Computed properties of Pb5Se4Te (P3m1)

Pb5Se4Te was derived from Hg5Se4Te (P3m1) by replacing Hg by Pb.

Structure relaxed by PBEsol in the program VASP. Also run on that structure: the hybrid HSE06 (VASP). Relaxed separately: the machine-learned potential SevenNet-l3i5.

Computing times, on virtual CPUs of a shared Intel Xeon server
Method | k-points | One run
PBEsol (VASP) | 5×5×1 | 6.2 min on 4 CPUs
r2SCAN (VASP) | 5×5×1 | 7 min on 6 CPUs
TASK (VASP) | 5×5×1 | 8.5 min on 2 CPUs
HSE06 (VASP) | 3×3×1 | 12 min on 16 CPUs
SevenNet-l3i5 | n/a | under 1 s on 1 CPU
One run is the wall time to compute the 20-atom cell from scratch, at fixed geometry with those k-points, plus any analysis of its bands, orbitals and charges, which differs between methods.

The cell's proportions changed by 37% as it relaxed. The relaxed crystal lies within 0.1 Å of the higher symmetry P-6m2. In a test of crystals so near a higher symmetry, about one in twenty had stopped over 1 meV per atom short of its minimum. Spin-orbit coupling is left out of the properties listed below, though the crystal holds Pb and Te.

Property | Method and value
Band gap (eV) | PBEsol gives 0.67, HSE06 gives 1.18
Formation energy (eV/atom) | PBEsol gives −0.363, SevenNet-l3i5 gives −0.435
Volume per atom (Å³) | PBEsol gives 36.32, SevenNet-l3i5 gives 38.58
Harmonic-mean electron mass (m_e) | PBEsol gives 0.211
Harmonic-mean hole mass (m_e) | PBEsol gives 0.30

In PBEsol the gap is direct; the valence edge is mainly Te p and Pb s; the conduction edge is mainly Pb p. TASK in the program VASP disagrees on the band gap, giving 1.70 eV.

At 0 K, SevenNet-l3i5 finds it unstable, with imaginary vibration at the zone centre (down to 32i cm⁻¹).

The crystal is trigonal (P3m1). Its primitive cell in fractional coordinates:
a, b, c = 5.203, 5.203, 30.978 Å; α, β, γ = 90°, 90°, 120°
Se 0 0 0.0853
Se 0 0 0.2819
Se 0 0 0.4784
Se 0.3333 0.6667 0.183
Se 0.3333 0.6667 0.3806
Se 0.3333 0.6667 0.579
Se 0.3333 0.6667 0.7819
Se 0.3333 0.6667 0.9847
Te 0 0 0.6788
Te 0 0 0.8846
Pb 0 0 0.9884
Pb 0 0 0.184
Pb 0 0 0.3805
Pb 0 0 0.5759
Pb 0 0 0.782
Pb 0.3333 0.6667 0.0844
Pb 0.3333 0.6667 0.2825
Pb 0.3333 0.6667 0.4807
Pb 0.3333 0.6667 0.6821
Pb 0.3333 0.6667 0.884